Computed properties of Ti2MoCN2 (P-3m1)

The starting structure is that of TiN (Fm-3m), with 1/3 of the N replaced by C and 1/3 of the Ti replaced by Mo in one ordered arrangement.

How was it computed?
r2SCAN: meta-GGA DFT (VASP), gave the structure
PBEsol: plane-wave DFT (VASP), relaxed for itself
MACE-MPA-0: machine-learned potential, relaxed for itself

Computing times, on virtual CPUs of a shared server
Method | k-points | One run
r2SCAN (VASP) | 12×12×2 | not given
r2SCAN (GPAW) | 12×12×2 | 4.8 min on 8 CPUs
PBEsol (VASP) | 12×12×2 | not given
MACE-MPA-0 | n/a | under 1 s on 1 CPU
One run is the wall time to compute the 12-atom cell from scratch, at fixed geometry with those k-points, plus any analysis of its bands, orbitals and charges, which differs between methods.

A machine-learned potential finds that this structure, once disturbed, distorts and gains at least 18 meV per atom. The density of states is a broadened average over interpolated bands, and can be 20% or more from the value at the Fermi level itself. The formation energy's elemental references include diamond-cubic C. The k-mesh alone can make changes of about 3% in the density of states, so its trend here is hardly resolved.

Where are the atoms?
The crystal is trigonal, P-3m1 (No. 164), with a = 3.016 Å, c = 15.058 Å. Its sites are C 2d (1/3, 2/3, 0.1740); N 1a (0, 0, 0), 2d (2/3, 1/3, 0.3383), 1b (0, 0, 1/2); Ti 2c (0, 0, 0.2521), 2d (1/3, 2/3, 0.4211); Mo 2d (2/3, 1/3, 0.0944).

What is known of its stability?
At 0 K, MACE-MPA-0 finds it unstable against strain.

What does the calculation predict?
Formation energy (eV/atom): r2SCAN gives −1.236, PBEsol gives −1.220, MACE-MPA-0 gives −1.097
Volume per atom (Å³): r2SCAN gives 9.88, PBEsol gives 9.66, MACE-MPA-0 gives 9.99
Density of states within 0.4 eV of E_F (states/eV per atom): r2SCAN gives 0.39, PBEsol gives 0.40

It has no band gap in r2SCAN, and the states at the Fermi level are mainly Ti d and Mo d.